Relaxed structures: InGaN2

In InGaN2, one In atom in 6 (site 2 of 3) was replaced by Sc, Zn or Pb. All runs used one cell of 24 atoms, in which the atoms and the lattice relaxed.

InGaN2 (Pm), relaxed in vdW-DF3-opt2 (Quantum ESPRESSO):
{"group": "Pm", "cell": {"a": 5.846, "b": 3.364, "c": 8.291, "beta": 90.07}, "sites": [["Ga", "1a", 0.0029, 0, 0.9932], ["Ga", "1b", 0.1653, 0.5, 0.6752], ["Ga", "1b", 0.4968, 0.5, 0.0014], ["In", "1a", 0.3294, 0, 0.3356], ["In", "1a", 0.6669, 0, 0.6755], ["In", "1b", 0.8367, 0.5, 0.3249], ["N", "1a", 0.0038, 0, 0.2256], ["N", "1a", 0.3136, 0, 0.5972], ["N", "1a", 0.6656, 0, 0.9349], ["N", "1b", 0.1671, 0.5, 0.9151], ["N", "1b", 0.4971, 0.5, 0.2359], ["N", "1b", 0.8548, 0.5, 0.5855]]}

InGaN2 (Pm), relaxed in HSE06 (our DFT code):
{"group": "Pm", "cell": {"a": 5.813, "b": 3.347, "c": 8.244, "beta": 90.05}, "sites": [["Ga", "1a", 0.0028, 0, 0.9934], ["Ga", "1b", 0.1652, 0.5, 0.6751], ["Ga", "1b", 0.4969, 0.5, 0.0016], ["In", "1a", 0.3294, 0, 0.3353], ["In", "1a", 0.6671, 0, 0.6756], ["In", "1b", 0.8367, 0.5, 0.3247], ["N", "1a", 0.0037, 0, 0.2259], ["N", "1a", 0.314, 0, 0.5969], ["N", "1a", 0.6656, 0, 0.9347], ["N", "1b", 0.1671, 0.5, 0.9151], ["N", "1b", 0.4972, 0.5, 0.2362], ["N", "1b", 0.8545, 0.5, 0.5855]]}

Sc substituting for In (site 2 of 3) in InGaN2 (Pm), 1 in 6, relaxed in r2SCAN (our DFT code):
24
Lattice="0 -6.6783 0 -5.8197 -3.3391 0.0077 0.0109 -3.3391 -8.2353" pbc="T T T"
Ga -0.006 -6.678 -8.18
Ga -0.001 -3.339 -8.173
N -3.865 -10.017 -7.698
N -3.867 -6.678 -7.641
N -0.964 -8.347 -7.536
N -0.964 -5.009 -7.536
In -3.876 -10.017 -5.558
Ga -0.951 -8.343 -5.559
Sc -3.872 -6.678 -5.553
Ga -0.951 -5.013 -5.559
N -1.852 -6.678 -4.935
N -1.814 -3.339 -4.919
N -4.947 -8.304 -4.843
N -4.947 -5.052 -4.843
In -1.915 -6.678 -2.766
In -1.915 -3.339 -2.759
In -4.864 -8.346 -2.679
In -4.864 -5.01 -2.679
N -2.893 -8.348 -1.928
N -0.019 -6.678 -1.857
N -2.893 -5.008 -1.928
N -0.019 -3.339 -1.856
Ga -2.897 -5.003 0.002
Ga -2.897 -1.675 0.002

Sc substituting for In (site 2 of 3) in InGaN2 (Pm), 1 in 6, relaxed in PBEsol (our DFT code):
24
Lattice="0 -6.6667 0 -5.8123 -3.3333 0.0087 0.0123 -3.3333 -8.2202" pbc="T T T"
Ga -2.881 -8.327 -8.214
Ga -0.005 -6.667 -8.164
Ga -2.881 -5.006 -8.214
Ga 0.001 -3.333 -8.156
N -3.86 -10 -7.683
N -3.861 -6.667 -7.62
N -0.962 -8.333 -7.523
N -0.962 -5 -7.523
In -3.87 -10 -5.545
Ga -0.95 -8.328 -5.548
Sc -3.864 -6.667 -5.538
Ga -0.95 -5.005 -5.548
N -1.853 -6.667 -4.926
N -1.812 -3.333 -4.909
N -4.937 -8.286 -4.835
N -4.937 -5.047 -4.835
In -1.913 -6.667 -2.762
In -1.912 -3.333 -2.754
In -4.856 -8.331 -2.678
In -4.856 -5.002 -2.678
N -2.89 -8.334 -1.925
N -0.018 -6.667 -1.857
N -2.89 -5 -1.925
N -0.018 -3.333 -1.856

Sc substituting for In (site 2 of 3) in InGaN2 (Pm), 1 in 6, relaxed in vdW-DF3-opt2 (Quantum ESPRESSO):
24
Lattice="0 -6.7032 0 -5.8431 -3.3516 0.0087 0.0123 -3.3516 -8.2622" pbc="T T T"
Ga -0.005 -6.703 -8.208
Ga 0.001 -3.352 -8.2
N -3.881 -10.055 -7.72
N -3.882 -6.703 -7.655
N -0.967 -8.379 -7.562
N -0.967 -5.028 -7.562
In -3.89 -10.055 -5.573
Ga -0.955 -8.374 -5.575
Sc -3.884 -6.703 -5.565
Ga -0.955 -5.032 -5.575
N -4.96 -8.331 -4.86
N -1.867 -6.703 -4.949
N -4.96 -5.075 -4.86
N -1.823 -3.352 -4.931
In -1.925 -6.703 -2.774
In -1.923 -3.352 -2.766
In -4.882 -8.377 -2.691
In -4.882 -5.029 -2.691
N -2.906 -8.38 -1.937
N -0.018 -6.703 -1.871
N -2.906 -5.027 -1.937
N -0.018 -3.352 -1.87
Ga -2.909 -5.021 0.005
Ga -2.909 -1.682 0.005

Sc substituting for In (site 2 of 3) in InGaN2 (Pm), 1 in 6, relaxed in HSE06 (our DFT code):
24
Lattice="0 -6.6732 0 -5.8117 -3.3366 0.0068 0.0096 -3.3366 -8.2204" pbc="T T T"
Ga -0.007 -6.673 -8.167
Ga -0.002 -3.337 -8.162
N -3.862 -10.01 -7.679
N -3.863 -6.673 -7.626
N -0.964 -8.341 -7.523
N -0.964 -5.005 -7.523
In -3.873 -10.01 -5.546
Ga -0.951 -8.337 -5.546
Sc -3.868 -6.673 -5.541
Ga -0.951 -5.009 -5.546
N -1.854 -6.673 -4.92
N -1.819 -3.337 -4.905
N -4.937 -8.3 -4.833
N -4.937 -5.046 -4.833
In -1.913 -6.673 -2.757
In -1.913 -3.337 -2.75
In -4.857 -8.34 -2.675
In -4.857 -5.007 -2.675
N -2.89 -8.342 -1.932
N -0.017 -6.673 -1.863
N -2.89 -5.005 -1.932
N -0.018 -3.337 -1.861
Ga -2.893 -5 -0.001
Ga -2.893 -1.673 -0.001

Zn substituting for In (site 2 of 3) in InGaN2 (Pm), 1 in 6, relaxed in r2SCAN (our DFT code):
24
Lattice="0 -6.6212 0 -5.784 -3.3106 0.0215 0.0303 -3.3106 -8.2159" pbc="T T T"
Ga -2.855 -8.257 -8.177
Ga 0.015 -6.621 -8.151
Ga -2.855 -4.986 -8.177
Ga -5.742 -6.621 -8.106
N -3.822 -9.932 -7.667
N -3.819 -6.621 -7.584
N -0.936 -8.278 -7.517
N -0.936 -4.965 -7.517
In -3.842 -9.932 -5.537
Ga -0.934 -8.27 -5.546
Zn -3.831 -6.621 -5.548
Ga -0.934 -4.972 -5.546
N -1.85 -6.621 -4.932
N -1.794 -3.311 -4.899
N -4.894 -8.21 -4.832
N -4.894 -5.033 -4.832
In -1.912 -6.621 -2.784
In -1.903 -3.311 -2.753
In -4.827 -8.269 -2.699
In -4.827 -4.973 -2.699
N -2.875 -8.276 -1.902
N -2.875 -4.967 -1.902
N -0.012 -6.621 -1.849
N -0.013 -3.311 -1.847

Zn substituting for In (site 2 of 3) in InGaN2 (Pm), 1 in 6, relaxed in PBEsol (our DFT code):
24
Lattice="0 -6.6134 0 -5.7736 -3.3067 0.0204 0.0288 -3.3067 -8.2035" pbc="T T T"
Ga -2.851 -8.246 -8.163
Ga -2.851 -4.98 -8.163
Ga -5.733 -6.613 -8.094
Ga 0.013 -6.613 -8.137
N -3.817 -9.92 -7.655
N -3.813 -6.613 -7.568
N -0.936 -8.268 -7.506
N -0.936 -4.959 -7.506
In -3.838 -9.92 -5.526
Ga -0.934 -8.26 -5.535
Zn -3.824 -6.613 -5.539
Ga -0.934 -4.967 -5.535
N -1.855 -6.613 -4.925
N -1.793 -3.307 -4.89
N -4.882 -8.195 -4.828
N -4.882 -5.032 -4.828
In -1.909 -6.613 -2.782
In -1.9 -3.307 -2.751
In -4.818 -8.26 -2.7
In -4.818 -4.967 -2.7
N -2.871 -8.266 -1.901
N -2.871 -4.961 -1.901
N -0.012 -6.613 -1.848
N -0.012 -3.307 -1.847

Zn substituting for In (site 2 of 3) in InGaN2 (Pm), 1 in 6, relaxed in vdW-DF3-opt2 (Quantum ESPRESSO):
24
Lattice="0 -6.6496 0 -5.8059 -3.3248 0.0211 0.0299 -3.3248 -8.2473" pbc="T T T"
Ga -2.867 -8.292 -8.208
Ga 0.014 -6.65 -8.183
Ga -2.867 -5.007 -8.208
Ga -5.764 -6.65 -8.139
N -3.838 -9.974 -7.693
N -3.833 -6.65 -7.609
N -0.941 -8.313 -7.546
N -0.941 -4.986 -7.546
In -3.858 -9.974 -5.555
Ga -0.938 -8.305 -5.563
Zn -3.844 -6.65 -5.567
Ga -0.938 -4.994 -5.563
N -4.908 -8.243 -4.851
N -1.864 -6.65 -4.947
N -4.908 -5.056 -4.851
N -1.805 -3.325 -4.914
In -1.92 -6.65 -2.795
In -1.911 -3.325 -2.763
In -4.845 -8.305 -2.713
In -4.845 -4.994 -2.713
N -2.887 -8.311 -1.914
N -0.011 -6.65 -1.862
N -2.887 -4.988 -1.914
N -0.012 -3.325 -1.86

Zn substituting for In (site 2 of 3) in InGaN2 (Pm), 1 in 6, relaxed in HSE06 (our DFT code):
24
Lattice="0 -6.6199 0 -5.782 -3.3099 0.0212 0.03 -3.3099 -8.2042" pbc="T T T"
Ga -2.855 -8.255 -8.169
Ga -2.855 -4.985 -8.169
Ga -5.74 -6.62 -8.098
Ga 0.014 -6.62 -8.141
N -3.822 -9.93 -7.652
N -3.817 -6.62 -7.583
N -0.937 -8.276 -7.507
N -0.937 -4.964 -7.507
In -3.841 -9.93 -5.528
Ga -0.934 -8.268 -5.535
Zn -3.827 -6.62 -5.54
Ga -0.934 -4.972 -5.535
N -1.845 -6.62 -4.914
N -1.8 -3.31 -4.886
N -4.895 -8.219 -4.817
N -4.895 -5.021 -4.817
In -1.91 -6.62 -2.776
In -4.825 -8.268 -2.691
In -4.825 -4.972 -2.691
In -1.902 -3.31 -2.746
N -2.874 -8.274 -1.909
N -0.011 -6.62 -1.855
N -2.874 -4.966 -1.909
N -0.012 -3.31 -1.853

Pb substituting for In (site 2 of 3) in InGaN2 (Pm), 1 in 6, relaxed in r2SCAN (our DFT code):
24
Lattice="0 -6.7396 0 -5.8744 -3.3698 -0.0022 -0.0031 -3.3698 -8.3027" pbc="T T T"
Ga -0.042 -10.109 -8.252
Ga -0.026 -6.74 -8.247
N -3.917 -10.109 -7.772
N -3.921 -6.74 -7.83
N -0.992 -8.425 -7.599
N -0.992 -5.054 -7.599
In -3.915 -10.109 -5.619
Ga -0.977 -8.435 -5.619
Pb -3.905 -6.74 -5.592
Ga -0.977 -5.044 -5.619
N -1.843 -3.37 -4.969
N -1.748 -6.74 -4.939
N -5.065 -8.473 -4.839
N -5.065 -5.006 -4.839
In -1.921 -6.74 -2.775
In -1.93 -3.37 -2.789
In -4.916 -8.429 -2.67
In -4.916 -5.05 -2.67
N -2.916 -8.424 -1.966
N -2.916 -5.056 -1.966
N -0.027 -6.74 -1.854
N -0.028 -3.37 -1.864
Ga -2.915 -8.412 -0.033
Ga -2.915 -5.068 -0.033

Pb substituting for In (site 2 of 3) in InGaN2 (Pm), 1 in 6, relaxed in PBEsol (our DFT code):
24
Lattice="0 -6.7327 0 -5.8631 -3.3664 -0.0025 -0.0036 -3.3664 -8.2906" pbc="T T T"
Ga -0.042 -10.099 -8.239
Ga -0.026 -6.733 -8.234
N -3.91 -10.099 -7.761
N -3.914 -6.733 -7.815
N -0.99 -8.417 -7.59
N -0.99 -5.049 -7.59
In -3.906 -10.099 -5.611
Ga -0.978 -8.427 -5.611
Pb -3.898 -6.733 -5.584
Ga -0.978 -5.038 -5.611
N -1.84 -3.366 -4.959
N -1.75 -6.733 -4.931
N -5.053 -8.464 -4.833
N -5.053 -5.002 -4.833
In -1.919 -6.733 -2.771
In -1.927 -3.366 -2.787
In -4.906 -8.42 -2.669
In -4.906 -5.046 -2.669
N -2.911 -8.416 -1.964
N -2.911 -5.05 -1.964
N -0.025 -6.733 -1.855
N -0.027 -3.366 -1.864
Ga -2.909 -8.403 -0.029
Ga -2.909 -5.063 -0.029

Pb substituting for In (site 2 of 3) in InGaN2 (Pm), 1 in 6, relaxed in vdW-DF3-opt2 (Quantum ESPRESSO):
24
Lattice="0 -6.7704 0 -5.8982 -3.3852 -0.0012 -0.0017 -3.3852 -8.3345" pbc="T T T"
Ga -0.04 -10.156 -8.284
Ga -0.024 -6.77 -8.28
N -3.935 -6.77 -7.857
N -3.932 -10.156 -7.798
N -0.994 -8.464 -7.629
N -0.994 -5.077 -7.629
In -3.927 -10.156 -5.639
Ga -0.981 -8.474 -5.639
Pb -3.921 -6.77 -5.61
Ga -0.981 -5.066 -5.639
N -1.758 -6.77 -4.952
N -1.852 -3.385 -4.983
N -5.081 -8.516 -4.855
N -5.081 -5.025 -4.855
In -1.93 -6.77 -2.783
In -1.939 -3.385 -2.799
In -4.935 -8.468 -2.681
In -4.935 -5.073 -2.681
N -2.928 -8.462 -1.978
N -2.928 -5.078 -1.978
N -0.026 -6.77 -1.868
N -0.027 -3.385 -1.879
Ga -2.927 -8.449 -0.031
Ga -2.927 -5.091 -0.031

Pb substituting for In (site 2 of 3) in InGaN2 (Pm), 1 in 6, relaxed in HSE06 (our DFT code):
24
Lattice="0 -6.7333 0 -5.8634 -3.3666 -0.0039 -0.0055 -3.3666 -8.2839" pbc="T T T"
Ga -0.044 -10.1 -8.236
Ga -0.028 -6.733 -8.231
N -3.913 -10.1 -7.75
N -3.918 -6.733 -7.795
N -0.993 -8.418 -7.584
N -0.993 -5.049 -7.584
In -3.909 -10.1 -5.606
Ga -0.977 -8.427 -5.604
Pb -3.898 -6.733 -5.578
Ga -0.977 -5.039 -5.604
N -1.846 -3.367 -4.952
N -1.761 -6.733 -4.925
N -5.045 -8.456 -4.836
N -5.045 -5.01 -4.836
In -1.919 -6.733 -2.764
In -1.928 -3.367 -2.78
In -4.906 -8.42 -2.669
In -4.906 -5.047 -2.669
N -2.913 -8.416 -1.967
N -2.913 -5.05 -1.967
N -0.023 -6.733 -1.86
N -0.027 -3.367 -1.869
Ga -2.912 -8.404 -0.032
Ga -2.912 -5.063 -0.032
